B2AlIn5Sb4As4 (Imm2)

B2AlIn5Sb4As4 was built from GaAl3P2As2 (Cmm2; itself made from AlP by substitution) by replacing Ga by B, then replacing P by Sb, then replacing 83.3% of the Al by In in an ordered pattern.

The geometry is from r2SCAN (VASP, 520 eV cutoff) under symmetry constraints. Values from PBEsol (VASP) and the machine-learned potential PET-OMat-S follow a separate relaxation.

Computing times, on virtual CPUs of a shared Intel Xeon server
Method | k-points | One run
r2SCAN (VASP) | 6×6×6 | 5.9 min on 16 CPUs
PBEsol (VASP) | 6×6×6 | 3.2 min on 16 CPUs
PET-OMat-S | n/a | under 1 s on 1 CPU
One run is the wall time to compute the 16-atom cell from scratch, at fixed geometry with those k-points, plus any analysis of its bands, orbitals and charges, which differs between methods.

The density of states is a broadened average over interpolated bands, and can be 20% or more from the value at the Fermi level itself.

Method | Formation energy (eV/atom) | Volume per atom (Å³) | Bulk modulus (GPa) | Density of states within 0.4 eV of E_F (states/eV per atom)
r2SCAN | −0.027 | 26.49 | n/a | 0.09
PBEsol | 0.101 | 26.11 | n/a | 0.13
PET-OMat-S | 0.066 | 27.26 | 53 | n/a

It has no band gap in r2SCAN.

At 0 K, PET-OMat-S finds no imaginary vibration at the zone centre. Its r2SCAN energy of mixing from BAl3Sb2As2 and BIn3Sb2As2 in the Cmm2 structure is +9 meV/atom.

The crystal is orthorhombic (Imm2). Its primitive cell in POSCAR format:
B2AlIn5Sb4As4
1.0
-8.3346 0 0
4.1673 -4.2421 5.9929
-4.1673 4.2421 5.9929
In Al Sb B As
5 1 4 2 4
Direct
0.4996 0.7595 0.2604
0.5004 0.2604 0.7595
0.0005 0.2604 0.7595
0.9995 0.7595 0.2604
0 0.2436 0.2436
0 0.7431 0.7431
0.7282 0.5829 0.1265
0.7187 0.0766 0.6392
0.2718 0.1265 0.5829
0.2813 0.6392 0.0766
0.5 0.2404 0.2404
0.5 0.7412 0.7412
0.7158 0.1397 0.1397
0.7275 0.6436 0.6436
0.2842 0.1397 0.1397
0.2725 0.6436 0.6436